Relaxed structures: V3W3N4

Films of V3W3N4 with (110) faces were cut to different thicknesses. Each has the bulk's composition, and bare surfaces. The in-plane lattice was held at the bulk's, and all atoms relaxed.

V3W3N4 (P4mm), relaxed in PBEsol:
{"group": "P4mm", "cell": {"a": 2.887, "c": 12.288}, "sites": [["N", "1a", 0, 0, 0.1778], ["N", "1a", 0, 0, 0.8259], ["N", "1b", 0.5, 0.5, 0.3279], ["N", "1b", 0.5, 0.5, 0.6722], ["V", "1a", 0, 0, 0.3527], ["V", "1a", 0, 0, 0.6566], ["V", "1b", 0.5, 0.5, 0.84], ["W", "1a", 0, 0, 0.995], ["W", "1b", 0.5, 0.5, 0.1497], ["W", "1b", 0.5, 0.5, 0.5022]]}

The (110) surface of V3W3N4 (P4mm), 4.1 Å film, relaxed in r2SCAN:
20
Lattice="12.3831 0 0 0 4.0965 0 0 0 15.0424" pbc="T T F"
N 10.388 2.048 5.83
N 4.171 0 6.321
N 8.185 0 6.305
N 1.932 2.048 6.341
W 10.302 0 6.377
V 2.182 0 6.665
W 6.191 0 6.742
V 3.961 2.048 6.669
V 8.506 2.048 6.701
W 12.289 2.048 6.711
V 8.506 0 8.341
W 12.289 0 8.331
W 6.191 2.048 8.3
V 3.961 0 8.373
V 2.182 2.048 8.377
N 1.932 0 8.702
N 4.171 2.048 8.722
N 8.185 2.048 8.737
W 10.302 2.048 8.666
N 10.388 0 9.212

The (110) surface of V3W3N4 (P4mm), 4.1 Å film, relaxed in PBEsol:
20
Lattice="12.2878 0 0 0 4.0825 0 0 0 15.0424" pbc="T T F"
N 10.306 2.041 5.856
N 4.129 0 6.348
N 8.136 0 6.336
W 10.223 0 6.39
N 1.933 2.041 6.363
V 2.153 0 6.66
W 6.14 0 6.737
V 3.94 2.041 6.662
V 8.418 2.041 6.684
W 12.204 2.041 6.706
W 12.204 0 8.337
W 6.14 2.041 8.305
V 3.94 0 8.381
V 8.418 0 8.359
V 2.153 2.041 8.383
N 1.933 0 8.679
N 4.129 2.041 8.695
N 8.136 2.041 8.706
W 10.223 2.041 8.652
N 10.306 0 9.186

The (110) surface of V3W3N4 (P4mm), 6.1 Å film, relaxed in r2SCAN:
30
Lattice="12.3831 0 0 0 4.0965 0 0 0 17.0847" pbc="T T F"
N 10.334 2.048 5.819
N 4.173 0 6.401
N 8.222 0 6.375
N 1.967 2.048 6.375
W 10.36 0 6.454
W 12.299 2.048 6.517
V 8.437 2.048 6.62
V 2.181 0 6.664
W 6.204 0 6.685
V 3.951 2.048 6.671
N 2.145 0 8.542
V 4.27 0 8.542
V 8.055 0 8.542
N 10.224 0 8.542
W 12.376 0 8.542
V 1.804 2.048 8.542
N 3.989 2.048 8.542
W 6.198 2.048 8.542
N 8.402 2.048 8.542
W 10.601 2.048 8.542
V 2.181 0 10.421
W 6.204 0 10.4
V 3.951 2.048 10.414
V 8.437 2.048 10.464
W 10.36 0 10.63
W 12.299 2.048 10.568
N 4.173 0 10.684
N 8.222 0 10.71
N 1.967 2.048 10.709
N 10.334 2.048 11.265

The (110) surface of V3W3N4 (P4mm), 6.1 Å film, relaxed in PBEsol:
30
Lattice="12.2878 0 0 0 4.0825 0 0 0 17.0847" pbc="T T F"
N 10.257 2.041 6.045
N 4.139 0 6.405
N 8.13 0 6.365
N 1.985 2.041 6.392
W 10.225 0 6.484
V 8.3 2.041 6.627
W 12.27 2.041 6.563
V 2.171 0 6.666
W 6.141 0 6.663
V 3.951 2.041 6.667
W 0.01 0 8.542
N 2.148 0 8.542
V 4.232 0 8.542
V 8.009 0 8.542
N 10.137 0 8.542
V 1.873 2.041 8.542
N 3.976 2.041 8.542
W 6.147 2.041 8.542
N 8.315 2.041 8.542
W 10.478 2.041 8.542
V 2.171 0 10.418
W 6.141 0 10.422
V 3.951 2.041 10.417
V 8.3 2.041 10.457
W 12.27 2.041 10.521
W 10.225 0 10.6
N 4.139 0 10.68
N 8.13 0 10.72
N 1.985 2.041 10.693
N 10.257 2.041 11.04

The (110) surface of V3W3N4 (P4mm), 8.2 Å film, relaxed in r2SCAN:
40
Lattice="12.3831 0 0 0 4.0965 0 0 0 19.1271" pbc="T T F"
N 10.346 2.048 6.163
N 8.169 0 6.318
N 4.168 0 6.39
N 2.049 2.048 6.387
W 10.248 0 6.537
W 0.043 2.048 6.606
V 8.311 2.048 6.623
V 2.213 0 6.654
W 6.173 0 6.715
V 4.003 2.048 6.65
W 10.539 2.048 8.424
W 0.044 0 8.49
N 2.156 0 8.535
V 8.052 0 8.544
N 10.207 0 8.536
V 1.916 2.048 8.533
N 4.038 2.048 8.533
W 6.175 2.048 8.483
N 8.346 2.048 8.517
V 4.253 0 8.553
V 1.916 0 10.594
N 4.038 0 10.594
W 6.175 0 10.644
N 8.346 0 10.61
W 0.044 2.048 10.637
N 2.156 2.048 10.592
V 4.253 2.048 10.574
V 8.052 2.048 10.583
N 10.207 2.048 10.591
W 10.539 0 10.703
W 6.173 2.048 12.412
W 0.043 0 12.521
V 4.003 0 12.477
V 8.311 0 12.504
V 2.213 2.048 12.474
W 10.248 2.048 12.59
N 2.049 0 12.74
N 4.168 2.048 12.737
N 8.169 2.048 12.809
N 10.346 0 12.964

The (110) surface of V3W3N4 (P4mm), 8.2 Å film, relaxed in PBEsol:
40
Lattice="12.2878 0 0 0 4.0825 0 0 0 19.1271" pbc="T T F"
N 10.281 2.041 6.174
N 8.091 0 6.318
N 4.136 0 6.4
N 2.032 2.041 6.398
W 10.147 0 6.547
W 0.044 2.041 6.621
V 8.26 2.041 6.641
V 2.198 0 6.662
W 6.12 0 6.723
V 3.97 2.041 6.661
W 10.432 2.041 8.437
W 0.045 0 8.489
N 2.13 0 8.546
V 8.026 0 8.534
N 10.136 0 8.543
V 1.945 2.041 8.54
N 4.015 2.041 8.545
W 6.128 2.041 8.484
N 8.268 2.041 8.534
V 4.185 0 8.562
V 1.945 0 10.587
N 4.015 0 10.582
W 6.128 0 10.643
N 8.268 0 10.593
W 0.045 2.041 10.639
N 2.13 2.041 10.581
V 4.185 2.041 10.565
V 8.026 2.041 10.593
N 10.136 2.041 10.584
W 10.432 0 10.69
W 6.12 2.041 12.404
W 0.044 0 12.506
V 3.97 0 12.466
V 8.26 0 12.486
V 2.198 2.041 12.465
W 10.147 2.041 12.58
N 2.032 0 12.729
N 4.136 2.041 12.727
N 8.091 2.041 12.809
N 10.281 0 12.954
